Relaxed structures: SiSn

Biaxial strain was applied to SiSn in the (001) plane. Positive strain is tensile. The atoms and the rest of the lattice relaxed, so that the only stress is the imposed one.

SiSn (C2/c), -1% biaxial strain in the (001) plane, relaxed in PBE (VASP):
{"group": "C2/c", "cell": {"a": 8.494, "b": 8.49, "c": 7.306, "beta": 124.6}, "sites": [["Si", "8f", 0.0474, 0.3922, 0.625], ["Sn", "8f", 0.08, 0.1402, 0.1251]]}

SiSn (C2/c), -0.5% biaxial strain in the (001) plane, relaxed in PBE (VASP):
{"group": "C2/c", "cell": {"a": 8.537, "b": 8.533, "c": 7.298, "beta": 124.85}, "sites": [["Si", "8f", 0.0474, 0.3922, 0.625], ["Sn", "8f", 0.0799, 0.1401, 0.1251]]}

SiSn (C2/c), +0.5% biaxial strain in the (001) plane, relaxed in PBE (VASP):
{"group": "C2/c", "cell": {"a": 8.623, "b": 8.619, "c": 7.282, "beta": 125.37}, "sites": [["Si", "8f", 0.0474, 0.3921, 0.625], ["Sn", "8f", 0.0798, 0.1401, 0.1251]]}

SiSn (C2/c), +1% biaxial strain in the (001) plane, relaxed in PBE (VASP):
{"group": "C2/c", "cell": {"a": 8.666, "b": 8.662, "c": 7.274, "beta": 125.63}, "sites": [["Si", "8f", 0.0474, 0.3921, 0.625], ["Sn", "8f", 0.0797, 0.1401, 0.1251]]}

SiSn (C2/c), +1% biaxial strain in the (001) plane, other dimensions held, relaxed in PBE (VASP):
{"group": "C2/c", "cell": {"a": 8.666, "b": 8.662, "c": 7.314, "beta": 125.38}, "sites": [["Si", "8f", 0.0474, 0.3921, 0.625], ["Sn", "8f", 0.0797, 0.14, 0.1251]]}
